Relaxed structures: SnGeSi2O8

Biaxial strain was applied to SnGeSi2O8 in the (001) plane. Positive strain is tensile. Indices refer to the conventional cell of the ordered crystal (Imm2). On the tetragonal axes of the simpler crystal in which Ge and Sn aren't told apart, (001) is of the type {001}. The atoms and the rest of the lattice relaxed, so that the only stress is the imposed one.

SnGeSi2O8 (Imm2), -2% biaxial strain in the (001) plane, relaxed in PBEsol (VASP):
{"group": "Imm2", "cell": {"a": 6.04, "b": 6.189, "c": 5.83}, "sites": [["Ge", "2b", 0, 0.5, 0.7478], ["O", "4c", 0.1969, 0, 0.2218], ["O", "4c", 0.201, 0, 0.7773], ["O", "4d", 0, 0.3087, 0.0114], ["O", "4d", 0, 0.3165, 0.4874], ["Si", "2a", 0, 0, 0.0002], ["Si", "2b", 0, 0.5, 0.2551], ["Sn", "2a", 0, 0, 0.5009]]}

SnGeSi2O8 (Imm2), -1% biaxial strain in the (001) plane, relaxed in PBEsol (VASP):
{"group": "Imm2", "cell": {"a": 6.101, "b": 6.252, "c": 5.792}, "sites": [["Ge", "2b", 0, 0.5, 0.7477], ["O", "4c", 0.1966, 0, 0.2216], ["O", "4c", 0.2004, 0, 0.7776], ["O", "4d", 0, 0.3099, 0.0116], ["O", "4d", 0, 0.3166, 0.4874], ["Si", "2a", 0, 0, 0.0003], ["Si", "2b", 0, 0.5, 0.255], ["Sn", "2a", 0, 0, 0.5008]]}

SnGeSi2O8 (Imm2), +1% biaxial strain in the (001) plane, relaxed in PBEsol (VASP):
{"group": "Imm2", "cell": {"a": 6.225, "b": 6.378, "c": 5.726}, "sites": [["Ge", "2b", 0, 0.5, 0.7475], ["O", "4c", 0.1955, 0, 0.2212], ["O", "4c", 0.1986, 0, 0.7781], ["O", "4d", 0, 0.3128, 0.012], ["O", "4d", 0, 0.3174, 0.4873], ["Si", "2a", 0, 0, 0.0003], ["Si", "2b", 0, 0.5, 0.2546], ["Sn", "2a", 0, 0, 0.5005]]}

SnGeSi2O8 (Imm2), +2% biaxial strain in the (001) plane, relaxed in PBEsol (VASP):
{"group": "Imm2", "cell": {"a": 6.286, "b": 6.441, "c": 5.697}, "sites": [["Ge", "2b", 0, 0.5, 0.7474], ["O", "4c", 0.1947, 0, 0.221], ["O", "4c", 0.1974, 0, 0.7784], ["O", "4d", 0, 0.3144, 0.0122], ["O", "4d", 0, 0.318, 0.4872], ["Si", "2a", 0, 0, 0.0003], ["Si", "2b", 0, 0.5, 0.2544], ["Sn", "2a", 0, 0, 0.5003]]}

SnGeSi2O8 (Imm2), +2% biaxial strain in the (001) plane, other dimensions held, relaxed in PBEsol (VASP):
{"group": "Imm2", "cell": {"a": 6.286, "b": 6.441, "c": 5.758}, "sites": [["Ge", "2b", 0, 0.5, 0.7472], ["O", "4c", 0.1944, 0, 0.2211], ["O", "4c", 0.1971, 0, 0.7783], ["O", "4d", 0, 0.3144, 0.0122], ["O", "4d", 0, 0.3181, 0.4871], ["Si", "2a", 0, 0, 0.0004], ["Si", "2b", 0, 0.5, 0.2546], ["Sn", "2a", 0, 0, 0.5003]]}
